Relaxed structures: CsIrS2

In CsIrS2, a fraction x of the Cs atoms was replaced by Rb. Every composition used one cell of 12 atoms with 3 of these sites, and the atoms and the lattice relaxed.

CsIrS2 (R3m), relaxed in HSE06 (our DFT code):
{"group": "R3m", "cell": {"a": 3.734, "c": 22.156}, "sites": [["Cs", "3a", 0, 0, 0.0004], ["Ir", "3a", 0, 0, 0.1706], ["S", "3a", 0, 0, 0.5524], ["S", "3a", 0, 0, 0.7876]]}

CsIrS2 (R3m), relaxed in TM (VASP):
{"group": "R3m", "cell": {"a": 3.741, "c": 21.923}, "sites": [["Cs", "3a", 0, 0, 0], ["Ir", "3a", 0, 0, 0.171], ["S", "3a", 0, 0, 0.5527], ["S", "3a", 0, 0, 0.7872]]}

Cs2RbIr3S6 (Cm), relaxed in PBEsol (our DFT code):
{"group": "Cm", "cell": {"a": 6.451, "b": 11.175, "c": 7.449, "beta": 106.8}, "sites": [["Cs", "4b", 0.499, 0.1664, 0.9978], ["Ir", "2a", 0.1718, 0, 0.5146], ["Ir", "4b", 0.1705, 0.3332, 0.5119], ["Rb", "2a", 0.0014, 0, 0.0023], ["S", "2a", 0.0574, 0.5, 0.6602], ["S", "2a", 0.289, 0.5, 0.3606], ["S", "4b", 0.0515, 0.1659, 0.6602], ["S", "4b", 0.2856, 0.1656, 0.3603]]}

Cs2RbIr3S6 (Cm), relaxed in r2SCAN (our DFT code):
{"group": "Cm", "cell": {"a": 6.47, "b": 11.208, "c": 7.636, "beta": 106.43}, "sites": [["Cs", "4b", 0.0004, 0.3336, 0], ["Ir", "2a", 0.3286, 0.5, 0.4864], ["Ir", "4b", 0.3298, 0.1667, 0.4891], ["Rb", "2a", 0.4979, 0.5, 0.9957], ["S", "2a", 0.2111, 0, 0.6409], ["S", "2a", 0.4419, 0, 0.3395], ["S", "4b", 0.215, 0.3346, 0.6411], ["S", "4b", 0.4487, 0.3342, 0.3396]]}

Cs2RbIr3S6 (Cm), relaxed in TM (VASP):
{"group": "Cm", "cell": {"a": 6.457, "b": 11.185, "c": 7.545, "beta": 106.59}, "sites": [["Cs", "4b", 0.4993, 0.1663, 0.999], ["Ir", "2a", 0.172, 0, 0.515], ["Ir", "4b", 0.1703, 0.3332, 0.5114], ["Rb", "2a", 0.002, 0, 0.0032], ["S", "2a", 0.0588, 0.5, 0.6611], ["S", "2a", 0.2892, 0.5, 0.3589], ["S", "4b", 0.0513, 0.1659, 0.661], ["S", "4b", 0.2846, 0.1653, 0.3585]]}

Cs2RbIr3S6 (Cm), relaxed in LDA (SIESTA):
{"group": "Cm", "cell": {"a": 6.394, "b": 11.076, "c": 7.362, "beta": 106.84}, "sites": [["Cs", "4b", 0.4988, 0.1664, 0.9976], ["Ir", "2a", 0.1721, 0, 0.5152], ["Ir", "4b", 0.1705, 0.3332, 0.512], ["Rb", "2a", 0.0013, 0, 0.0013], ["S", "2a", 0.0589, 0.5, 0.6633], ["S", "2a", 0.2884, 0.5, 0.3576], ["S", "4b", 0.0523, 0.1658, 0.6633], ["S", "4b", 0.2845, 0.1655, 0.3574]]}

CsRb2Ir3S6 (Cm), relaxed in PBEsol (our DFT code):
{"group": "Cm", "cell": {"a": 6.434, "b": 11.146, "c": 7.365, "beta": 106.95}, "sites": [["Cs", "2a", 0.0017, 0, 0.003], ["Ir", "2a", 0.3302, 0.5, 0.4894], ["Ir", "4b", 0.3287, 0.1665, 0.4865], ["Rb", "4b", 0.4993, 0.1669, 0.9991], ["S", "2a", 0.2166, 0, 0.6426], ["S", "2a", 0.4498, 0, 0.3371], ["S", "4b", 0.213, 0.3322, 0.6423], ["S", "4b", 0.4435, 0.3326, 0.3371]]}

CsRb2Ir3S6 (Cm), relaxed in r2SCAN (our DFT code):
{"group": "Cm", "cell": {"a": 6.451, "b": 11.174, "c": 7.538, "beta": 106.6}, "sites": [["Cs", "2a", 0.4989, 0.5, 0.999], ["Ir", "2a", 0.1696, 0, 0.5097], ["Ir", "4b", 0.171, 0.3334, 0.5127], ["Rb", "4b", 0.0013, 0.3331, 0.0029], ["S", "2a", 0.0498, 0.5, 0.6635], ["S", "2a", 0.2823, 0.5, 0.3557], ["S", "4b", 0.057, 0.1675, 0.6635], ["S", "4b", 0.2867, 0.168, 0.356]]}

CsRb2Ir3S6 (Cm), relaxed in LDA (SIESTA):
{"group": "Cm", "cell": {"a": 6.379, "b": 11.052, "c": 7.274, "beta": 107.01}, "sites": [["Cs", "2a", 0.498, 0.5, 0.9967], ["Ir", "2a", 0.1698, 0, 0.5107], ["Ir", "4b", 0.1716, 0.3335, 0.5141], ["Rb", "4b", 0.0005, 0.333, 0], ["S", "2a", 0.0508, 0.5, 0.6662], ["S", "2a", 0.2819, 0.5, 0.3544], ["S", "4b", 0.0578, 0.1675, 0.6662], ["S", "4b", 0.2862, 0.168, 0.3547]]}

RbIrS2 (R3m), relaxed in HSE06 (our DFT code):
{"group": "R3m", "cell": {"a": 3.702, "c": 21.319}, "sites": [["Ir", "3a", 0, 0, 0.1704], ["Rb", "3a", 0, 0, 0.0006], ["S", "3a", 0, 0, 0.5552], ["S", "3a", 0, 0, 0.7846]]}

RbIrS2 (R3m), relaxed in TM (VASP):
{"group": "R3m", "cell": {"a": 3.706, "c": 21.096}, "sites": [["Ir", "3a", 0, 0, 0.8293], ["Rb", "3a", 0, 0, 0.9998], ["S", "3a", 0, 0, 0.216], ["S", "3a", 0, 0, 0.4442]]}
